Relaxed structures: Ba2ZrFeO6

Hydrostatic pressure was applied to Ba2ZrFeO6. The atoms and the lattice relaxed at each pressure.

Ba2ZrFeO6 (Fm-3m), at 6 GPa, spin-polarized, relaxed in PBE (VASP) (doubtful):
{"group": "Fm-3m", "cell": {"a": 7.999}, "sites": [["Ba", "8c", 0.25, 0.25, 0.25], ["Fe", "4a", 0, 0, 0], ["O", "24e", 0, 0, 0.2389], ["Zr", "4b", 0, 0, 0.5]]}

Ba2ZrFeO6 (Fm-3m), at 12 GPa, spin-polarized, relaxed in PBE (VASP) (doubtful):
{"group": "Fm-3m", "cell": {"a": 7.919}, "sites": [["Ba", "8c", 0.25, 0.25, 0.25], ["Fe", "4a", 0, 0, 0], ["O", "24e", 0, 0, 0.2386], ["Zr", "4b", 0, 0, 0.5]]}
